Orthorhombic Sc5ZrRh6 from first principles

The starting structure is a calculated one from the Alexandria database (agm006110251).

The geometry is from r2SCAN (our DFT code, 500 eV cutoff) under symmetry constraints. Single-point runs followed with the hybrid HSE06 (our DFT code). Values from PBEsol (our DFT code) and the machine-learned potential PET-OMAD-S follow a separate relaxation.

Computing times, on virtual CPUs of a shared AMD EPYC server
Method | k-points | One run
r2SCAN (our DFT code) | 7×7×5 | 88 s on 1 CPU
r2SCAN (VASP) | 7×7×5 | not given
PBEsol (our DFT code) | 7×7×5 | 55 s on 1 CPU
v2-sregTM (VASP) | 7×7×5 | not given
r2SCAN+rVV10 (our DFT code) | 7×7×5 | 62 s on 1 CPU
HSE06 (our DFT code) | 7×7×5 | 50 s on 12 CPUs
PET-OMAD-S | n/a | under 1 s on 1 CPU
One run is the wall time to compute the 12-atom cell from scratch, at fixed geometry with those k-points, plus any analysis of its bands, orbitals and charges, which differs between methods.

HSE06 tends to make a metal's bands too wide and its moments too large, so a GGA is often nearer to measurement. The density of states is a broadened average over interpolated bands, and can be 20% or more from the value at the Fermi level itself.

The crystal is orthorhombic, Cmmm (No. 65), with a = 4.518 Å, b = 13.563 Å, c = 6.576 Å. Its sites are Sc 2a (0, 0, 0), 4i (0, 0.3332, 0), 4j (0, 0.3310, 1/2); Zr 2d (0, 0, 1/2); Rh 4l (0, 1/2, 0.253), 8n (0, 0.1654, 0.250).

At 0 K, PBEsol finds no imaginary vibration at the zone centre.

Property | r2SCAN | HSE06 | PBEsol | PET-OMAD-S
Formation energy (eV/atom) | −1.050 | n/a | −0.963 | −0.980
Volume per atom (Å³) | 16.79 | n/a | 16.40 | 16.35
Bulk modulus (GPa) | n/a | n/a | 156 | 144
Density of states within 0.4 eV of E_F (states/eV per atom) | 0.47 | 0.35 | 0.52 | n/a
Shear modulus (GPa) | n/a | n/a | 54 | 43
Debye temperature from elasticity (K) | n/a | n/a | 346 | 308
Highest phonon at Γ (cm⁻¹) | n/a | n/a | 304 | 300

It has no band gap in r2SCAN, and the states at the Fermi level are mainly Rh d and Sc d. It has none in HSE06 either.